Relaxed structures: HfGeO4

In HfGeO4, one Ge atom in 4 was replaced by Al, Nb or Bi. All runs used one cell of 24 atoms, in which the atoms and the lattice relaxed.

Al substituting for Ge in HfGeO4 (I41/a), 1 in 4, spin-polarized, relaxed in PBE:
24
Lattice="-2.453 2.4521 -5.298 -2.453 2.4521 5.298 4.9052 4.9033 0" pbc="T T T"
Hf 0 4.904 -5.262
O -1.163 4.067 -3.517
O 1.162 5.741 -3.517
Hf -0.01 2.488 -2.647
Hf 0.009 7.32 -2.647
O -3.31 3.606 -1.783
O 1.607 3.585 -1.77
O -1.607 6.223 -1.77
O 3.309 6.202 -1.783
O -0.845 3.562 -0.872
O 0.844 6.245 -0.872
Hf -2.453 2.452 -0.038
Al 0 4.904 0.009
O -3.588 4.06 0.867
O 1.346 4.055 0.879
O 3.587 5.748 0.867
O -1.347 5.753 0.879
O -1.331 3.313 1.772
O 1.33 6.494 1.772
Ge -0.019 2.473 2.649
Ge 0.018 7.334 2.649
O -1.601 3.774 4.424
O 1.6 6.033 4.424
Ge -2.453 2.452 5.287

Nb substituting for Ge in HfGeO4 (I41/a), 1 in 4, spin-polarized, relaxed in PBE:
24
Lattice="-2.4846 2.4835 -5.2923 -2.4846 2.4835 5.2923 4.9599 4.9578 0" pbc="T T T"
Hf -0.005 4.962 -5.272
O -1.2 4.108 -3.507
O 1.191 5.817 -3.507
Hf -0.06 2.495 -2.647
Hf 0.05 7.43 -2.647
O -3.355 3.691 -1.794
O 3.346 6.234 -1.794
O 1.562 3.669 -1.722
O -1.572 6.255 -1.722
O -0.898 3.493 -0.901
O 0.888 6.432 -0.901
Hf -2.485 2.484 -0.026
Nb -0.005 4.962 0.039
O -3.629 4.101 0.858
O 1.471 4.061 0.921
O 3.62 5.824 0.858
O -1.48 5.864 0.921
O -1.261 3.423 1.721
O 1.252 6.502 1.721
Ge -0.005 2.519 2.65
Ge -0.004 7.406 2.65
O -1.617 3.809 4.409
O 1.608 6.115 4.409
Ge -2.485 2.484 5.282

Bi substituting for Ge in HfGeO4 (I41/a), 1 in 4, spin-polarized, relaxed in PBE:
24
Lattice="-2.4937 2.5125 -5.3558 -2.4937 2.5125 5.3558 5.0183 5.0558 0" pbc="T T T"
Hf 0.015 5.04 -5.321
O -1.22 4.153 -3.527
O 1.251 5.927 -3.527
Hf -0.09 2.491 -2.696
Hf 0.121 7.59 -2.696
O -3.414 3.82 -1.829
O 3.445 6.261 -1.829
O 1.565 3.735 -1.745
O -1.534 6.346 -1.745
O -0.97 3.41 -0.981
O 1.001 6.671 -0.981
Hf -2.494 2.512 0.009
Bi 0.015 5.04 -0.033
O -3.643 4.148 0.852
O 3.673 5.932 0.852
O 1.582 4.079 1.009
O -1.551 6.002 1.009
O -1.261 3.481 1.76
O 1.292 6.6 1.76
Ge 0.012 2.58 2.688
Ge 0.019 7.501 2.688
O -1.598 3.872 4.488
O 1.628 6.208 4.488
Ge -2.494 2.512 5.306
